Computed properties of TiHfSb (I4mm)

TiHfSb was modelled from TiNbSb (I4mm) by replacing Nb by Hf.

The geometry is from r2SCAN (500 eV cutoff) under symmetry constraints. Values from the hybrid HSE06 follow a separate relaxation.

Computing times, on virtual CPUs of a shared AMD EPYC server
Method | k-points | One run
r2SCAN | 11×11×11 | 49 s on 1 CPU
r2SCAN+SOC | 11×11×11 | 70 s on 1 CPU
HSE06 | 9×9×9 | 35 s on 4 CPUs
PBEsol+DMFT (w2dynamics) | 16×16×16 | not given
One run is the wall time to compute the 3-atom cell from scratch, at fixed geometry with those k-points, plus any analysis of its bands, orbitals and charges, which differs between methods. DMFT's k-points and times are for primitive cells, which can have fewer atoms, and one run covers its bands and all the iterations of its loop.

The plasma energy is the unscreened one, from the bands' slopes on the Fermi surface, which was sampled on a fine grid of its own, and not on the k-mesh. It is not the plasmon's energy, which is shifted by transitions between bands. Among metals that have been measured, Drude fits to optical data mostly come within 10% of such values for simple and noble metals. They are up to about 40% lower for transition metals and their compounds, and lower still for strongly correlated ones. The mean over directions is a root mean square. Spin-orbit coupling can matter with Hf: in tests on metals with 5d elements, it lowered the plasma energy by 5% typically and 17% at most. The resistivity is only the part that phonons cause in a perfect, ordered crystal, by the Boltzmann equation with harmonic phonons and no thermal expansion. In tests, half of 74 compounds measured 1.1 to 2 times r2SCAN's value, or 1.2 to 2.1 times PBEsol's, in part from their defects. A quarter measured more, carbides often several times as much, and a few about a third less than was computed. Spin-orbit coupling is left out, and can matter with Hf: in tests with Ta, W, Re, Ir and Pt, leaving it out put the resistivity 4 to 36% low. With a mean free path under about 3 nm a real metal's resistivity begins to saturate. That is left out, and may be why PBEsol puts titanium's and vanadium's about 25% high. Vanadium's is 60% high in r2SCAN, which makes its coupling too strong. The mean over directions is the inverse of the mean conductivity, and is near a polycrystal's value. HSE06 tends to make a metal's bands too wide and its moments too large, so a GGA is often nearer to measurement.

Property | Method and value
Formation energy (eV/atom) | r2SCAN gives −0.448, HSE06 gives −0.472
Volume per atom (Å³) | r2SCAN gives 19.98, HSE06 gives 19.90
Resistivity from phonons at 300 K (mean over directions), in μΩ cm | r2SCAN gives 60.3
Drude plasma energy (mean over directions), in eV | r2SCAN gives 2.95

It has no band gap in r2SCAN, and the states at the Fermi level are mainly Ti d and Hf d. It has none in HSE06 either. Dynamical mean-field theory (PBEsol+DMFT in w2dynamics; U = 3.7 eV and J = 0.57 eV on Ti d; a static U of 2 eV on Sb p) describes the paramagnet at 600 K. Such results depend on U and J, and some true Mott insulators stay metals. The paramagnet is a Fermi liquid. It has a mass enhancement of 1.1 and no large unscreened d moment.

At 0 K, r2SCAN finds no imaginary vibration in a supercell of 192 atoms.

Tetragonal, I4mm (No. 107), with a = 3.609 Å, c = 9.207 Å
Ti 2a (0, 0, 0.991)
Hf 2a (0, 0, 0.664)
Sb 2a (0, 0, 0.335)